Relaxed structures: CoNiSi2

In CoNiSi2, every Ni atom was replaced by Ru, Pd or Pt. Each began in the structure of CoNiSi2, and the atoms and the lattice relaxed within its symmetry.

CoRuSi2 (P4mm), relaxed in PBEsol (VASP):
{"group": "P4mm", "cell": {"a": 3.051, "c": 5.165}, "sites": [["Co", "1a", 0, 0, 0.3111], ["Ru", "1b", 0.5, 0.5, 0.6651], ["Si", "1a", 0, 0, 0.8678], ["Si", "1b", 0.5, 0.5, 0.156]]}

CoPdSi2 (P4mm), relaxed in PBEsol (VASP):
{"group": "P4mm", "cell": {"a": 3.164, "c": 4.986}, "sites": [["Co", "1a", 0, 0, 0.3158], ["Pd", "1b", 0.5, 0.5, 0.659], ["Si", "1a", 0, 0, 0.8603], ["Si", "1b", 0.5, 0.5, 0.1649]]}

CoPtSi2 (P4mm), relaxed in PBEsol (VASP):
{"group": "P4mm", "cell": {"a": 3.198, "c": 4.965}, "sites": [["Co", "1a", 0, 0, 0.313], ["Pt", "1b", 0.5, 0.5, 0.6629], ["Si", "1a", 0, 0, 0.8582], ["Si", "1b", 0.5, 0.5, 0.1658]]}

CoPdSi2 (Pmm2), held on the lattice of CoNiSi2, spin-polarized, relaxed in PBEsol (VASP):
{"group": "Pmm2", "cell": {"a": 2.866, "b": 3.29, "c": 4.705}, "sites": [["Co", "1a", 0, 0, 0.3274], ["Pd", "1d", 0.5, 0.5, 0.6537], ["Si", "1a", 0, 0, 0.8589], ["Si", "1d", 0.5, 0.5, 0.16]]}
